Tetragonal BaRu2Bi2 from first principles

BaRu2Bi2 was derived from BaRu2As2 (I4/mmm) by replacing As by Bi.

VASP relaxed the cell in PBE, with PBE PAW potentials (Ru_pv, Ba_sv_GW, Bi_d), a 520 eV cutoff, Gaussian smearing of 0.1 eV. A copy was also relaxed with the machine-learned potential MACE-MPA-0.

Computing times, on virtual CPUs of a shared server
Method | k-points | One run
PBE (VASP) | 9×9×9 | 3.8 min on 1 CPU
r2SCAN (VASP) | 9×9×9 | 7.3 min on 1 CPU
MACE-MPA-0 | n/a | under 1 s on 1 CPU
One run is the wall time to compute the 5-atom cell from scratch, at fixed geometry with those k-points, plus any analysis of its bands, orbitals and charges, which differs between methods.

The plasma energy is the unscreened one, from the bands' slopes on the Fermi surface, which was sampled on a fine grid of its own, and not on the k-mesh. It is not the plasmon's energy, which is shifted by transitions between bands. Among metals that have been measured, Drude fits to optical data mostly come within 10% of such values for simple and noble metals. They are up to about 40% lower for transition metals and their compounds, and lower still for strongly correlated ones. The mean over directions is a root mean square. Spin-orbit coupling can matter with Bi: in tests on metals with 5d elements, it lowered the plasma energy by 5% typically and 17% at most. The product ρλ of resistivity and mean free path follows from the Fermi surface alone, which was sampled on a fine grid of its own, and not on the k-mesh. It assumes one mean free path λ for all electrons, and gives neither ρ nor λ by itself. The smaller it is, the less resistivity a thin film's or wire's surfaces add. As a guide to real films it is rough: among metals that have been measured, fits to resistivity against thickness match it for some, and are larger for most, at times tenfold. The mean over directions is a harmonic one. Spin-orbit coupling can matter with Bi: in tests on W and Pt, it raised ρλ by 10 to 25%.

Tetragonal, I4/mmm (No. 139), with a = 4.605 Å, c = 12.531 Å
Bi 4e (0, 0, 0.3602)
Ru 4d (0, 1/2, 1/4)
Ba 2a (0, 0, 0)

Method | Formation energy (eV/atom) | Volume per atom (Å³) | Drude plasma energy (mean over directions), in eV | Resistivity times mean free path, ρλ (mean over directions), in 10⁻¹⁶ Ω m²
PBE | −0.074 | 26.57 | 2.24 | 38.4
MACE-MPA-0 | −0.088 | 25.51 | n/a | n/a

It has no band gap in PBE, and the states at the Fermi level are mainly Ru d.

At 0 K, PBE in the program GPAW finds no imaginary vibration at the zone centre.